Relaxed structures: Hf5Ru4Ni

Films of Hf5Ru4Ni were cut with (110) or (101) faces. Each has the bulk's composition, and bare surfaces. Indices refer to the conventional cell of the ordered crystal (P4/mmm). On the cubic axes of the simpler crystal in which Ni and Ru aren't told apart, (110) is of the type {110} and (101) is of the type {510}. The in-plane lattice was held at the bulk's, and all atoms relaxed.

The (101) surface of Hf5Ru4Ni (P4/mmm), 12.5 Å film, relaxed in r2SCAN:
40
Lattice="16.3456 0 0 0 3.2233 0 0 0 24.9325" pbc="T T F"
Ru 1.01 1.612 6.636
Hf 9.1 0 6.76
Ru 4.309 1.612 7.168
Hf 12.315 0 7.314
Hf 15.622 0 7.584
Ni 7.732 1.612 8.062
Hf 2.455 0 8.156
Ru 10.561 1.612 8.465
Hf 5.643 0 8.665
Ru 13.663 1.612 8.965
Ru 0.51 1.612 9.549
Hf 8.663 0 9.906
Ru 3.771 1.612 10.137
Hf 11.877 0 10.429
Ni 6.7 1.612 10.588
Hf 15.051 0 10.845
Hf 1.897 0 11.334
Ru 10.03 1.612 11.704
Hf 5.101 0 11.947
Ru 13.2 1.612 12.219
Ru 0 1.612 12.713
Hf 8.098 0 12.985
Ru 3.17 1.612 13.228
Hf 11.303 0 13.599
Hf 14.495 0 14.088
Ni 6.5 1.612 14.344
Hf 1.323 0 14.503
Ru 9.428 1.612 14.795
Hf 4.537 0 15.027
Ru 12.69 1.612 15.384
Ru 15.882 1.612 15.968
Hf 7.557 0 16.267
Ru 2.639 1.612 16.467
Hf 10.745 0 16.777
Ni 5.468 1.612 16.87
Hf 13.924 0 17.348
Hf 0.885 0 17.619
Ru 8.891 1.612 17.765
Hf 4.099 0 18.172
Ru 12.19 1.612 18.297

The (101) surface of Hf5Ru4Ni (P4/mmm), 12.5 Å film, relaxed in PBEsol:
40
Lattice="16.2964 0 0 0 3.1971 0 0 0 24.9325" pbc="T T F"
Ru 1.079 1.599 6.713
Hf 9.155 0 6.769
Hf 12.355 0 7.307
Ru 4.363 1.599 7.287
Hf 15.624 0 7.631
Ni 7.712 1.599 8.061
Hf 2.496 0 8.239
Ru 10.58 1.599 8.45
Hf 5.672 0 8.785
Ru 13.674 1.599 8.974
Ru 0.543 1.599 9.587
Hf 8.703 0 9.852
Ru 3.793 1.599 10.213
Hf 11.877 0 10.407
Ni 6.783 1.599 10.712
Hf 15.022 0 10.862
Hf 1.896 0 11.385
Ru 10.004 1.599 11.661
Hf 5.079 0 12.018
Ru 13.161 1.599 12.209
Ru -0.001 1.599 12.723
Hf 8.082 0 12.914
Ru 3.157 1.599 13.271
Hf 11.264 0 13.548
Hf 14.434 0 14.071
Ni 6.377 1.599 14.221
Hf 1.283 0 14.526
Ru 9.368 1.599 14.72
Hf 4.457 0 15.081
Ru 12.618 1.599 15.345
Ru 15.782 1.599 15.959
Hf 7.488 0 16.148
Ru 2.58 1.599 16.482
Hf 10.665 0 16.694
Ni 5.448 1.599 16.871
Hf 13.833 0 17.301
Hf 0.805 0 17.625
Ru 8.798 1.599 17.645
Hf 4.006 0 18.164
Ru 12.081 1.599 18.219
